Relaxed structures: Ca4Ag3Ge

In Ca4Ag3Ge, one Ge atom in 4 was replaced by Si or Bi. All runs used one cell of 32 atoms, in which the atoms and the lattice relaxed.

Ca4Ag3Ge (R-3m), relaxed in HSE06 (our DFT code):
{"group": "R-3m", "cell": {"a": 5.211, "c": 25.937}, "sites": [["Ag", "3a", 0, 0, 0], ["Ag", "6c", 0, 0, 0.2551], ["Ca", "6c", 0, 0, 0.1281], ["Ca", "6c", 0, 0, 0.3785], ["Ge", "3b", 0, 0, 0.5]]}

Ca4Ag3Ge (R-3m), relaxed in LDA (CP2K):
{"group": "R-3m", "cell": {"a": 5.031, "c": 24.916}, "sites": [["Ag", "3a", 0, 0, 0], ["Ag", "6c", 0, 0, 0.2533], ["Ca", "6c", 0, 0, 0.1268], ["Ca", "6c", 0, 0, 0.3771], ["Ge", "3b", 0, 0, 0.5]]}

Si substituting for Ge in Ca4Ag3Ge (R-3m), 1 in 4, relaxed in r2SCAN (our DFT code):
{"group": "R-3m", "cell": {"a": 10.3, "c": 25.614}, "sites": [["Ag", "3b", 0, 0, 0.5], ["Ag", "6c", 0, 0, 0.2449], ["Ag", "9d", 0, 0.5, 0.5], ["Ag", "18h", 0.0002, 0.5001, 0.755], ["Ca", "6c", 0, 0, 0.1217], ["Ca", "6c", 0, 0, 0.3722], ["Ca", "18h", 0.0001, 0.5, 0.878], ["Ca", "18h", 0.0008, 0.5004, 0.6278], ["Ge", "9e", 0, 0.5, 0], ["Si", "3a", 0, 0, 0]]}

Si substituting for Ge in Ca4Ag3Ge (R-3m), 1 in 4, relaxed in PBEsol (our DFT code):
{"group": "R-3m", "cell": {"a": 10.193, "c": 25.247}, "sites": [["Ag", "3b", 0, 0, 0.5], ["Ag", "6c", 0, 0, 0.2468], ["Ag", "9d", 0, 0.5, 0.5], ["Ag", "18h", 0.0001, 0.5, 0.7531], ["Ca", "6c", 0, 0, 0.1223], ["Ca", "6c", 0, 0, 0.3729], ["Ca", "18h", 0.0002, 0.5001, 0.8774], ["Ca", "18h", 0.0011, 0.5005, 0.6271], ["Ge", "9e", 0, 0.5, 0], ["Si", "3a", 0, 0, 0]]}

Si substituting for Ge in Ca4Ag3Ge (R-3m), 1 in 4, relaxed in r2SCAN+SOC (our DFT code):
{"group": "R-3m", "cell": {"a": 10.298, "c": 25.606}, "sites": [["Ag", "3a", 0, 0, 0], ["Ag", "6c", 0, 0, 0.255], ["Ag", "9e", 0, 0.5, 0], ["Ag", "18h", 0.0002, 0.5001, 0.2549], ["Ca", "6c", 0, 0, 0.1278], ["Ca", "6c", 0, 0, 0.3782], ["Ca", "18h", 0.0001, 0.5, 0.378], ["Ca", "18h", 0.0008, 0.5004, 0.1278], ["Ge", "9d", 0, 0.5, 0.5], ["Si", "3b", 0, 0, 0.5]]}

Si substituting for Ge in Ca4Ag3Ge (R-3m), 1 in 4, relaxed in HSE06 (our DFT code):
{"group": "R-3m", "cell": {"a": 10.413, "c": 25.92}, "sites": [["Ag", "3a", 0, 0, 0], ["Ag", "6c", 0, 0, 0.2551], ["Ag", "9e", 0, 0.5, 0], ["Ag", "18h", 0.0004, 0.5002, 0.7448], ["Ca", "6c", 0, 0, 0.1283], ["Ca", "6c", 0, 0, 0.379], ["Ca", "18h", 0.0003, 0.5002, 0.3785], ["Ca", "18h", 0.0014, 0.5007, 0.1283], ["Ge", "9d", 0, 0.5, 0.5], ["Si", "3b", 0, 0, 0.5]]}

Si substituting for Ge in Ca4Ag3Ge (R-3m), 1 in 4, relaxed in LDA (CP2K):
{"group": "R-3m", "cell": {"a": 10.055, "c": 24.903}, "sites": [["Ag", "3b", 0, 0, 0.5], ["Ag", "6c", 0, 0, 0.2467], ["Ag", "9d", 0, 0.5, 0.5], ["Ag", "18h", 0.0001, 0.5, 0.2466], ["Ca", "6c", 0, 0, 0.1225], ["Ca", "6c", 0, 0, 0.3731], ["Ca", "18h", 0.0003, 0.5001, 0.8771], ["Ca", "18h", 0.0011, 0.5006, 0.6269], ["Ge", "9e", 0, 0.5, 0], ["Si", "3a", 0, 0, 0]]}

Bi substituting for Ge in Ca4Ag3Ge (R-3m), 1 in 4, relaxed in r2SCAN (our DFT code):
{"group": "R-3m", "cell": {"a": 10.352, "c": 25.885}, "sites": [["Ag", "3a", 0, 0, 0], ["Ag", "6c", 0, 0, 0.2553], ["Ag", "9e", 0, 0.5, 0], ["Ag", "18h", 0.0005, 0.5003, 0.2561], ["Bi", "3b", 0, 0, 0.5], ["Ca", "6c", 0, 0, 0.1267], ["Ca", "6c", 0, 0, 0.3739], ["Ca", "18h", 0.0015, 0.5008, 0.622], ["Ca", "18h", 0.0113, 0.5056, 0.8736], ["Ge", "9d", 0, 0.5, 0.5]]}

Bi substituting for Ge in Ca4Ag3Ge (R-3m), 1 in 4, relaxed in PBEsol (our DFT code):
{"group": "R-3m", "cell": {"a": 10.251, "c": 25.454}, "sites": [["Ag", "3b", 0, 0, 0.5], ["Ag", "6c", 0, 0, 0.2466], ["Ag", "9d", 0, 0.5, 0.5], ["Ag", "18h", 0.0008, 0.5004, 0.7536], ["Bi", "3a", 0, 0, 0], ["Ca", "6c", 0, 0, 0.1266], ["Ca", "6c", 0, 0, 0.3738], ["Ca", "18h", 0.0016, 0.5008, 0.1227], ["Ca", "18h", 0.0106, 0.5053, 0.3742], ["Ge", "9e", 0, 0.5, 0]]}

Bi substituting for Ge in Ca4Ag3Ge (R-3m), 1 in 4, relaxed in r2SCAN+SOC (our DFT code):
{"group": "R-3m", "cell": {"a": 10.349, "c": 25.875}, "sites": [["Ag", "3a", 0, 0, 0], ["Ag", "6c", 0, 0, 0.2553], ["Ag", "9e", 0, 0.5, 0], ["Ag", "18h", 0.0002, 0.5001, 0.2561], ["Bi", "3b", 0, 0, 0.5], ["Ca", "6c", 0, 0, 0.1267], ["Ca", "6c", 0, 0, 0.3739], ["Ca", "18h", 0.0015, 0.5007, 0.6221], ["Ca", "18h", 0.0111, 0.5056, 0.8736], ["Ge", "9d", 0, 0.5, 0.5]]}

Bi substituting for Ge in Ca4Ag3Ge (R-3m), 1 in 4, relaxed in HSE06 (our DFT code):
{"group": "R-3m", "cell": {"a": 10.464, "c": 26.211}, "sites": [["Ag", "3b", 0, 0, 0.5], ["Ag", "6c", 0, 0, 0.2446], ["Ag", "9d", 0, 0.5, 0.5], ["Ag", "18h", 0.0005, 0.5002, 0.7561], ["Bi", "3a", 0, 0, 0], ["Ca", "6c", 0, 0, 0.1256], ["Ca", "6c", 0, 0, 0.3729], ["Ca", "18h", 0.0013, 0.5007, 0.1216], ["Ca", "18h", 0.0109, 0.5054, 0.3731], ["Ge", "9e", 0, 0.5, 0]]}

Bi substituting for Ge in Ca4Ag3Ge (R-3m), 1 in 4, relaxed in LDA (CP2K):
{"group": "R-3m", "cell": {"a": 10.107, "c": 25.099}, "sites": [["Ag", "3a", 0, 0, 0], ["Ag", "6c", 0, 0, 0.2534], ["Ag", "9e", 0, 0.5, 0], ["Ag", "18h", 0.0003, 0.5001, 0.254], ["Bi", "3b", 0, 0, 0.5], ["Ca", "6c", 0, 0, 0.126], ["Ca", "6c", 0, 0, 0.3735], ["Ca", "18h", 0.0014, 0.5007, 0.6229], ["Ca", "18h", 0.0098, 0.5049, 0.8743], ["Ge", "9d", 0, 0.5, 0.5]]}
